Computed properties of CsRb3Cu2As2 (Pm)

The starting structure is a calculated one from the Open Quantum Materials Database.

How was it computed?
The geometry is from HSE06 (our DFT code, 420 eV cutoff) under symmetry constraints. Values from the machine-learned potential PET-OMat-S and PBEsol (our DFT code) follow a separate relaxation.

Computing times, on virtual CPUs of a shared AMD EPYC server
Method | k-points | One run
HSE06 (our DFT code) | 5×5×4 | 78 s on 4 CPUs
HSE06 (VASP) | 2×2×2 | not given
PBEsol (our DFT code) | 5×5×4 | 63 s on 1 CPU
r2SCAN (our DFT code) | 5×5×4 | 96 s on 1 CPU
r2SCAN (our DFT code, second run) | 5×5×4 | 60 s on 1 CPU
TASK (GPAW) | 5×5×4 | not given
DD-r2SCANH (our DFT code) | 3×3×2 | 93 s on 1 CPU
PET-OMat-S | n/a | under 1 s on 1 CPU
One run is the wall time to compute the 8-atom cell from scratch, at fixed geometry with those k-points, plus any analysis of its bands, orbitals and charges, which differs between methods. One run of DD-r2SCANH (our DFT code) leaves out the run for its permittivity. Semilocal runs correct the energies, forces and stresses of HSE06 (VASP) for a coarse k-mesh, and a single run's time leaves them out.

What does the calculation predict?
Method | Formation energy (eV/atom) | Bulk modulus (GPa) | Shear modulus (GPa)
HSE06 | −0.385 | n/a | n/a
PET-OMat-S | −0.304 | 17 | 8
PBEsol | −0.286 | 19 | 8

What is known of its stability?
At 0 K, PBEsol finds no imaginary vibration at the zone centre.

Where are the atoms?
The crystal is monoclinic (Pm). Its primitive cell in extended XYZ format, in Å:
8
Lattice="-6.4217 0 0.0292 0 6.2991 0 2.1921 0 -6.5066" pbc="T T T"
Cu -2.923 1.577 -1.147
Cu -2.923 4.722 -1.147
As -3.742 0 -2.683
As 0.122 3.15 -6.137
Rb -0.588 0 -4.382
Rb 0.488 3.15 -2.264
Rb -3.048 3.15 -4.38
Cs -6.281 0 0.018